Monoclinic SbTaCl8 from first principles

SbTaCl8 was built from SbTaF8 (P2/m; itself made from VF4 by substitution) by replacing F by Cl.

We optimised the atoms and lattice with plane-wave PBE+D3(BJ), keeping the symmetry. We then ran r2SCAN on the result.

Computing times, on virtual CPUs of a shared Intel Xeon (Granite Rapids) server
Method | k-points | One run
PBE+D3(BJ) | 4×3×4 | 64 s on 1 CPU
r2SCAN | 4×3×4 | 49 s on 1 CPU
One run is the wall time to compute the 10-atom cell from scratch, at fixed geometry with those k-points, plus any analysis of its bands, orbitals and charges, which differs between methods.

The cell's proportions changed by 28% as it relaxed.

The crystal is monoclinic (P2/m). Its primitive cell in POSCAR format:
SbTaCl8
1.0
5.8835 0 -0.1692
0 7.2361 0
-0.1675 0 6.3333
Cl Sb Ta
8 1 1
Direct
0.2462 0.5 0.3319
0.2741 0.2318 0.8156
0.2741 0.7682 0.8156
0.2617 0 0.2772
0.7383 0 0.7228
0.7259 0.7682 0.1844
0.7259 0.2318 0.1844
0.7538 0.5 0.6681
0 0.5 0
0.5 0 0

Ta has 6 Cl at 2.31 to 2.40 Å; Sb has 6 Cl at 2.49 to 2.82 Å.

Method | Band gap (eV) | Formation energy (eV/atom) | Volume per atom (Å³)
PBE+D3(BJ) | 0.68 | −1.163 | 26.94
r2SCAN | 0.80 | n/a | n/a

In PBE+D3(BJ) the gap is nearly direct; the valence edge is mainly Cl p.